Tetragonal Mg2HgZnTe4 from first principles

The starting structure is that of ZnTe (F-43m), with 1/2 of the Zn replaced by Mg and 1/4 of the Zn replaced by Hg in one ordered arrangement.

Method
Structure relaxed by r2SCAN in our DFT code. Also run on that structure: the hybrid HSE06 (our DFT code).

Computing times, on virtual CPUs of a shared AMD EPYC server
Method | k-points | One run
r2SCAN (our DFT code) | 6×6×2 | 70 s on 1 CPU
MS2 (GPAW) | 6×6×2 | not given
DD-RSH-CAM (VASP) | 3×3×1 | not given
HSE06 (our DFT code) | 5×5×2 | 81 s on 2 CPUs
One run is the wall time to compute the 8-atom cell from scratch, at fixed geometry with those k-points, plus any analysis of its bands, orbitals and charges, which differs between methods. One run of DD-RSH-CAM (VASP) leaves out the run for its permittivity. Semilocal runs correct the energies, forces and stresses of HSE06 (our DFT code) for a coarse k-mesh, and a single run's time leaves them out.

Spin-orbit coupling is left out of the properties listed below, though the crystal holds Hg and Te. For the thermal conductivity, force constants were fitted to randomly displaced supercells, with k-meshes of their own, for the phonons' Boltzmann equation with three-phonon, four-phonon and isotope scattering. The crystal is perfect, ordered and at its 0 K volume, and conduction and scattering by electrons are left out. With r2SCAN or PBEsol, half of about 90 measured crystals came within a fifth and nine in ten within a factor of 2, not counting the softest and most anharmonic, for which no value is given. Heat that tunnels between modes is added, by Wigner's formula. A random alloy can conduct several times less than an ordered one, and tens of times less if its masses differ widely. A learned potential lacks long-range dipole forces, and is typically 10 to 25% from DFT. The HSE06 k-mesh is coarse, which can put its gap about 0.05 eV off.

Structure
Tetragonal, P-4m2 (No. 115), with a = 4.526 Å, c = 12.838 Å
Mg 2e (0, 0, 0.2410)
Zn 1b (1/2, 1/2, 0)
Te 2g (1/2, 0, 0.3671), 2g (0, 1/2, 0.1134)
Hg 1c (1/2, 1/2, 1/2)

Stability
At 0 K, r2SCAN finds no imaginary vibration at the zone centre, though PBEsol in our DFT code finds a vibration that is very soft or unstable.

Properties
Method | Band gap (eV) | Formation energy (eV/atom) | Volume per atom (Å³) | Mean lattice thermal conductivity at 300 K (W/(m K))
r2SCAN | 1.44 | −0.700 | 32.87 | 1.91
HSE06 | 1.81 | n/a | n/a | n/a

In r2SCAN the gap is direct; the valence edge is mainly Te p. The machine-learned potential PET-MAD-S 1.6 disagrees on the mean lattice thermal conductivity at 300 K, giving 2.61 W/(m K). BEEF-vdW typically makes a semiconductor's gap 0.9 eV too narrow. BEEF-vdW in the program VASP disagrees on the band gap, giving 0.91 eV.